MnAlCl6 (C2/m)

This crystal was built from CoAlCl6 (C2) by rearranging the Al and Co atoms into a pattern of space group C2/m, then replacing Co by Mn.

How was it computed?
The geometry is from r2SCAN+rVV10 (VASP, 500 eV cutoff) under symmetry constraints. Single-point runs followed with the hybrid HSE06 (VASP). Values from rev-vdW-DF2 (VASP) follow a separate relaxation.

Computing times, on virtual CPUs of a shared Intel Xeon server
Method | k-points | One run
r2SCAN+rVV10 (VASP) | 6×4×4 | not given
rev-vdW-DF2 (VASP) | 6×4×4 | not given
HSE06 (VASP) | 3×3×3 | not given
PBEsol+DMFT (w2dynamics) | 6×4×4 | 25 min on 8 CPUs
One run is the wall time to compute the 16-atom cell from scratch, at fixed geometry with those k-points, plus any analysis of its bands, orbitals and charges, which differs between methods. DMFT's k-points and times are for primitive cells, which can have fewer atoms, and one run covers its bands and all the iterations of its loop.

A machine-learned potential finds that this structure, once disturbed, distorts and gains at least 13 meV per atom. The formation energy's elemental references include antiferromagnetic fcc Mn. Bulk MnAlCl6 was computed with parallel spins. At its relaxed geometry under rev-vdW-DF2, one antiparallel start ends about 20 meV per magnetic atom higher, and no other order was tried.

What does the calculation predict?
Property | Method and value
Band gap (eV) | r2SCAN+rVV10 gives 0.20, HSE06 gives 1.32, rev-vdW-DF2 gives 0.00
Formation energy (eV/atom) | r2SCAN+rVV10 gives −1.605, rev-vdW-DF2 gives −1.394
Spin moment per atom (μB) | r2SCAN+rVV10 gives 0.50, HSE06 gives 0.50, rev-vdW-DF2 gives 0.50
Volume per atom (Å³) | r2SCAN+rVV10 gives 22.29, rev-vdW-DF2 gives 22.32

The r2SCAN+rVV10 gap is so narrow that the bands may be crossed or inverted. Dynamical mean-field theory (PBEsol+DMFT in w2dynamics; U = 6.8 eV and J = 0.76 eV on Mn d; a static U of 4 eV on Cl p) describes the paramagnet at 600 K. Such results depend on U and J, and a gap is typically 0.6 eV off. The paramagnet is an insulator, whose states are 45% Mn d just below the gap and 51% just above. It has a gap of about 0.6 eV and unscreened d moments of up to 4.1 μB.

Where are the atoms?
Monoclinic, C2/m (No. 12), with a = 11.813 Å, b = 10.506 Å, c = 5.878 Å, β = 102.0°
Al 4h (0, 0.1600, 1/2)
Mn 4g (0, 0.3330, 0)
Cl 4i (0.3792, 0, 0.101), 4i (0.1133, 0, 0.391), 8j (0.3817, 0.3268, 0.144), 8j (0.1126, 0.3190, 0.364)